Relaxed structures: BaBiO3

In BaBiO3, a fraction x of the Bi atoms was replaced by Pb. Every composition used one cell of 10 atoms with 2 of these sites, and the atoms and the lattice relaxed.

BaBiO3 (C2/m), relaxed in MS2 (VASP):
{"group": "C2/m", "cell": {"a": 10.64, "b": 6.153, "c": 6.206, "beta": 125.32}, "sites": [["Ba", "4i", 0.2489, 0, 0.7411], ["Bi", "2a", 0, 0, 0], ["Bi", "2d", 0, 0.5, 0.5], ["O", "4i", 0.2408, 0.5, 0.818], ["O", "8j", 0.0427, 0.2563, 0.3029]]}

Ba2BiPbO6 (C2/m), relaxed in MS2 (VASP):
{"group": "C2/m", "cell": {"a": 10.595, "b": 6.114, "c": 6.156, "beta": 125.46}, "sites": [["Ba", "4i", 0.2498, 0, 0.7441], ["Bi", "2d", 0, 0.5, 0.5], ["O", "4i", 0.2478, 0.5, 0.8149], ["O", "8j", 0.0367, 0.2514, 0.2893], ["Pb", "2a", 0, 0, 0]]}

BaPbO3 (Imma), relaxed in MS2 (VASP):
{"group": "Imma", "cell": {"a": 6.057, "b": 8.556, "c": 6.136}, "sites": [["Ba", "4e", 0, 0.25, 0.5063], ["O", "4e", 0, 0.25, 0.0722], ["O", "8g", 0.25, 0.0409, 0.75], ["Pb", "4a", 0, 0, 0]]}
